Relaxed structures: PtPd2Ge4

Films of PtPd2Ge4 were cut with (11-20) or (10-11) faces. Each has the bulk's composition, and bare surfaces. Indices refer to the conventional cell of the ordered crystal (R-3m). The in-plane lattice was held at the bulk's, and all atoms relaxed.

The (11-20) surface of PtPd2Ge4 (R-3m), 9.8 Å film, relaxed in r2SCAN:
35
Lattice="9.3672 0.0136 0 -1.6724 6.6279 0 0 0 20.871" pbc="T T F"
Ge 3.45 2.014 6.349
Ge 4.245 4.628 6.349
Pd 5.889 2.78 6.595
Pd 1.806 3.862 6.595
Ge 7.761 0.985 6.688
Ge -0.066 5.656 6.688
Pt -0.836 3.314 6.846
Pt 0 0 8.447
Pd 2.656 0.6 8.438
Ge 5.109 1.358 8.405
Ge 2.585 5.283 8.405
Pd 5.038 6.041 8.438
Ge 0.755 2.47 8.513
Ge 6.939 4.171 8.513
Ge 7.902 0.839 10.436
Ge 3.409 1.982 10.436
Pd 5.866 2.731 10.436
Pt -0.836 3.314 10.436
Pd 1.829 3.91 10.436
Ge 4.286 4.66 10.436
Ge -0.208 5.802 10.436
Pt 0 0 12.424
Pd 2.656 0.6 12.433
Ge 0.755 2.47 12.358
Ge 6.939 4.171 12.358
Pd 5.038 6.041 12.433
Ge 5.109 1.358 12.466
Ge 2.585 5.283 12.466
Pt -0.836 3.314 14.025
Ge 7.761 0.985 14.183
Ge -0.066 5.656 14.183
Pd 5.889 2.78 14.276
Pd 1.806 3.862 14.276
Ge 3.45 2.014 14.522
Ge 4.245 4.628 14.522

The (11-20) surface of PtPd2Ge4 (R-3m), 9.8 Å film, relaxed in PBEsol:
35
Lattice="9.2877 0.0003 0 -1.6676 6.6089 0 0 0 20.871" pbc="T T F"
Ge 3.398 1.992 6.373
Ge 4.223 4.617 6.373
Pd 5.833 2.749 6.582
Pd 1.787 3.86 6.582
Ge 7.68 0.964 6.693
Ge -0.059 5.645 6.693
Pt -0.834 3.304 6.851
Pt 0 0 8.445
Pd 2.63 0.605 8.45
Ge 5.085 1.347 8.417
Ge 2.535 5.262 8.417
Pd 4.99 6.004 8.45
Ge 0.761 2.468 8.518
Ge 6.859 4.141 8.518
Ge 7.824 0.82 10.436
Ge 3.355 1.972 10.436
Pd 5.816 2.697 10.436
Pt -0.834 3.304 10.436
Pd 1.804 3.912 10.436
Ge 4.266 4.637 10.436
Ge -0.203 5.789 10.436
Pt 0 0 12.426
Pd 2.63 0.605 12.421
Ge 0.761 2.468 12.353
Ge 6.859 4.141 12.353
Pd 4.99 6.004 12.421
Ge 5.085 1.347 12.454
Ge 2.535 5.262 12.454
Pt -0.834 3.304 14.02
Ge 7.68 0.964 14.178
Ge -0.059 5.645 14.178
Pd 5.833 2.749 14.289
Pd 1.787 3.86 14.289
Ge 3.398 1.992 14.499
Ge 4.223 4.617 14.499

The (10-11) surface of PtPd2Ge4 (R-3m), 13.5 Å film, relaxed in r2SCAN:
28
Lattice="9.3672 0.0117 0 -0.8362 3.8569 0 0 0 25.709" pbc="T T F"
Ge 7.018 3.541 6.877
Ge 3.38 0.733 6.967
Pd 5.849 1.268 7.588
Pt 8.434 1.829 8.092
Pd 1.736 2.395 8.096
Ge 4.195 2.929 8.343
Ge 0.756 0.164 9.023
Ge 6.927 1.502 10.004
Ge 2.525 2.567 10.457
Pd 5.01 3.105 10.809
Pt 7.665 3.681 11.187
Pd 1.771 0.384 11.452
Ge 4.294 0.931 11.85
Ge -0.198 1.976 12.44
Ge 6.208 3.365 13.269
Ge 2.552 0.553 13.859
Pd 5.075 1.1 14.257
Pt 7.712 1.672 14.522
Pd 1 2.236 14.9
Ge 3.485 2.775 15.252
Ge 8.45 3.851 15.705
Ge 6.09 1.32 16.686
Ge 1.815 2.413 17.366
Pd 4.274 2.946 17.613
Pt 6.943 3.524 17.617
Pd 0.997 0.216 18.121
Ge 3.465 0.751 18.742
Ge 8.359 1.812 18.832

The (10-11) surface of PtPd2Ge4 (R-3m), 13.5 Å film, relaxed in PBEsol:
28
Lattice="9.2877 0.0002 0 -0.8338 3.8459 0 0 0 25.709" pbc="T T F"
Ge 6.961 3.523 6.907
Ge 3.36 0.728 6.988
Pd 5.814 1.261 7.554
Pt 8.384 1.818 8.114
Pd 1.747 2.392 8.086
Ge 4.207 2.925 8.383
Ge 0.782 0.17 9.045
Ge 6.847 1.484 10.004
Ge 2.477 2.55 10.459
Pd 4.966 3.09 10.833
Pt 7.603 3.662 11.172
Pd 1.754 0.38 11.473
Ge 4.268 0.925 11.852
Ge -0.2 1.97 12.446
Ge 6.152 3.347 13.263
Ge 2.518 0.546 13.857
Pd 5.032 1.091 14.236
Pt 7.638 1.656 14.537
Pd 0.987 2.227 14.876
Ge 3.475 2.767 15.25
Ge 8.393 3.833 15.705
Ge 6.004 1.302 16.664
Ge 1.745 2.392 17.326
Pd 4.205 2.925 17.623
Pt 6.856 3.5 17.595
Pd 0.972 0.211 18.155
Ge 3.427 0.743 18.721
Ge 8.279 1.795 18.802
